Relaxed structures: CoPt3Ni4

Biaxial strain was applied to CoPt3Ni4 in the (100) plane. Positive strain is tensile. Indices refer to the conventional cell of the ordered crystal (Imm2). On the tetragonal axes of the simpler crystal in which Ni and Pt aren't told apart, (100) is of the type {100}. The atoms and the rest of the lattice relaxed, so that the only stress is the imposed one.

CoPt3Ni4 (Imm2), spin-polarized, relaxed in r2SCAN:
{"group": "Imm2", "cell": {"a": 3.627, "b": 3.759, "c": 14.75}, "sites": [["Co", "2a", 0, 0, 0.2512], ["Ni", "2a", 0, 0, 0.7493], ["Ni", "2a", 0, 0, 0.9995], ["Ni", "2b", 0, 0.5, 0.1313], ["Ni", "2b", 0, 0.5, 0.8682], ["Pt", "2a", 0, 0, 0.5003], ["Pt", "2b", 0, 0.5, 0.3691], ["Pt", "2b", 0, 0.5, 0.631]]}

CoPt3Ni4 (Imm2), -1% biaxial strain in the (100) plane, spin-polarized, relaxed in PBEsol:
{"group": "Imm2", "cell": {"a": 3.635, "b": 3.672, "c": 14.625}, "sites": [["Co", "2b", 0, 0.5, 0.2501], ["Ni", "2a", 0, 0, 0.1304], ["Ni", "2a", 0, 0, 0.87], ["Ni", "2b", 0, 0.5, 0.75], ["Ni", "2b", 0, 0.5, 0.9985], ["Pt", "2a", 0, 0, 0.3689], ["Pt", "2a", 0, 0, 0.6312], ["Pt", "2b", 0, 0.5, 0.5009]]}

CoPt3Ni4 (Imm2), -1% biaxial strain in the (100) plane, spin-polarized, relaxed in r2SCAN:
{"group": "Imm2", "cell": {"a": 3.671, "b": 3.721, "c": 14.602}, "sites": [["Co", "2b", 0, 0.5, 0.2505], ["Ni", "2a", 0, 0, 0.1311], ["Ni", "2a", 0, 0, 0.8686], ["Ni", "2b", 0, 0.5, 0.7499], ["Ni", "2b", 0, 0.5, 0.9995], ["Pt", "2a", 0, 0, 0.3686], ["Pt", "2a", 0, 0, 0.6314], ["Pt", "2b", 0, 0.5, 0.5003]]}

CoPt3Ni4 (Imm2), +1% biaxial strain in the (100) plane, spin-polarized, relaxed in PBEsol:
{"group": "Imm2", "cell": {"a": 3.543, "b": 3.746, "c": 14.92}, "sites": [["Co", "2a", 0, 0, 0.2513], ["Ni", "2a", 0, 0, 0.7486], ["Ni", "2a", 0, 0, 0.9984], ["Ni", "2b", 0, 0.5, 0.1309], ["Ni", "2b", 0, 0.5, 0.8696], ["Pt", "2a", 0, 0, 0.5011], ["Pt", "2b", 0, 0.5, 0.3695], ["Pt", "2b", 0, 0.5, 0.6305]]}

CoPt3Ni4 (Imm2), +1% biaxial strain in the (100) plane, spin-polarized, relaxed in r2SCAN:
{"group": "Imm2", "cell": {"a": 3.582, "b": 3.796, "c": 14.897}, "sites": [["Co", "2a", 0, 0, 0.2518], ["Ni", "2a", 0, 0, 0.7487], ["Ni", "2a", 0, 0, 0.9996], ["Ni", "2b", 0, 0.5, 0.1314], ["Ni", "2b", 0, 0.5, 0.8679], ["Pt", "2a", 0, 0, 0.5004], ["Pt", "2b", 0, 0.5, 0.3695], ["Pt", "2b", 0, 0.5, 0.6306]]}

CoPt3Ni4 (Imm2), +2% biaxial strain in the (100) plane, spin-polarized, relaxed in PBEsol:
{"group": "Imm2", "cell": {"a": 3.496, "b": 3.783, "c": 15.068}, "sites": [["Co", "2b", 0, 0.5, 0.2519], ["Ni", "2a", 0, 0, 0.1311], ["Ni", "2a", 0, 0, 0.8696], ["Ni", "2b", 0, 0.5, 0.7479], ["Ni", "2b", 0, 0.5, 0.9984], ["Pt", "2a", 0, 0, 0.3697], ["Pt", "2a", 0, 0, 0.6302], ["Pt", "2b", 0, 0.5, 0.5012]]}

CoPt3Ni4 (Imm2), +2% biaxial strain in the (100) plane, spin-polarized, relaxed in r2SCAN:
{"group": "Imm2", "cell": {"a": 3.536, "b": 3.834, "c": 15.044}, "sites": [["Co", "2a", 0, 0, 0.2524], ["Ni", "2a", 0, 0, 0.7482], ["Ni", "2a", 0, 0, 0.9997], ["Ni", "2b", 0, 0.5, 0.1314], ["Ni", "2b", 0, 0.5, 0.8677], ["Pt", "2a", 0, 0, 0.5004], ["Pt", "2b", 0, 0.5, 0.37], ["Pt", "2b", 0, 0.5, 0.6302]]}

CoPt3Ni4 (Imm2), +2% biaxial strain in the (100) plane, other dimensions held, spin-polarized, relaxed in PBEsol:
{"group": "Imm2", "cell": {"a": 3.589, "b": 3.783, "c": 15.068}, "sites": [["Co", "2a", 0, 0, 0.2513], ["Ni", "2a", 0, 0, 0.7487], ["Ni", "2a", 0, 0, 0.9982], ["Ni", "2b", 0, 0.5, 0.1307], ["Ni", "2b", 0, 0.5, 0.8699], ["Pt", "2a", 0, 0, 0.5012], ["Pt", "2b", 0, 0.5, 0.3695], ["Pt", "2b", 0, 0.5, 0.6306]]}

CoPt3Ni4 (Imm2), +2% biaxial strain in the (100) plane, other dimensions held, spin-polarized, relaxed in r2SCAN:
{"group": "Imm2", "cell": {"a": 3.627, "b": 3.834, "c": 15.044}, "sites": [["Co", "2a", 0, 0, 0.2518], ["Ni", "2a", 0, 0, 0.7488], ["Ni", "2a", 0, 0, 0.9997], ["Ni", "2b", 0, 0.5, 0.1313], ["Ni", "2b", 0, 0.5, 0.868], ["Pt", "2a", 0, 0, 0.5003], ["Pt", "2b", 0, 0.5, 0.3695], ["Pt", "2b", 0, 0.5, 0.6306]]}
